Computed properties of La2ZrO2 (I4/mmm)

This crystal was modelled from La2SnO2 (I4/mmm) by replacing Sn by Zr.

Method
The geometry is from r2SCAN (our DFT code, 500 eV cutoff) under symmetry constraints. Values from the hybrid HSE06 (our DFT code), PBEsol (our DFT code) and the hybrid HISS+SOC (our DFT code) follow a separate relaxation.

Computing times, on virtual CPUs of a shared AMD EPYC server
Method | k-points | One run
r2SCAN (our DFT code) | 10×10×10 | 69 s on 1 CPU
r2SCAN (VASP) | 10×10×10 | not given
PBEsol (our DFT code) | 10×10×10 | 44 s on 1 CPU
v2-sregTM (VASP) | 10×10×10 | not given
r2SCAN+SOC (our DFT code) | 10×10×10 | 2.1 min on 1 CPU
HISS+SOC (our DFT code) | 8×8×8 | 9.5 min on 16 CPUs
HSE06 (our DFT code) | 8×8×8 | 52 s on 6 CPUs
One run is the wall time to compute the 5-atom cell from scratch, at fixed geometry with those k-points, plus any analysis of its bands, orbitals and charges, which differs between methods.

A machine-learned potential finds that this structure, once disturbed, distorts and gains at least 155 meV per atom. HSE06 tends to make a metal's bands too wide and its moments too large, so a GGA is often nearer to measurement. HISS+SOC tends to make a metal's bands too wide and its moments too large, so a GGA is often nearer to measurement. HISS is a doubly range-separated hybrid on PBE, with exact exchange only at middle range. The density of states is a broadened average over interpolated bands, and can be 20% or more from the value at the Fermi level itself.

Properties
Property | r2SCAN | HSE06 | PBEsol | HISS+SOC
Formation energy (eV/atom) | −1.947 | −1.823 | −1.803 | n/a
Volume per atom (Å³) | 25.87 | 26.21 | 24.14 | 26.33
Bulk modulus (GPa) | n/a | 46 | 43 | n/a
Density of states at E_F (states/eV per atom) | 1.45 | 0.84 | 1.57 | 0.59
Shear modulus (GPa) | n/a | 23 | 23 | n/a
Debye temperature from elasticity (K) | n/a | 238 | 232 | n/a
Highest phonon at Γ (cm⁻¹) | n/a | 466 | 460 | n/a

It has no band gap in r2SCAN, and the states at the Fermi level are mainly Zr d. It has none in HISS+SOC or HSE06 either. The machine-learned potential MACE-MPA-0 has no result, as it relaxes the crystal to another structure.

Stability
At 0 K, PBEsol finds no imaginary vibration at the zone centre.

Structure
data_La2ZrO2
_symmetry_space_group_name_H-M 'I4/mmm'
_symmetry_Int_Tables_number 139
_cell_length_a 3.977
_cell_length_b 3.977
_cell_length_c 16.354
_cell_angle_alpha 90
_cell_angle_beta 90
_cell_angle_gamma 90
loop_
_atom_site_label
_atom_site_fract_x
_atom_site_fract_y
_atom_site_fract_z
O1 0 0.5 0.25
Zr1 0 0 0
La1 0 0 0.327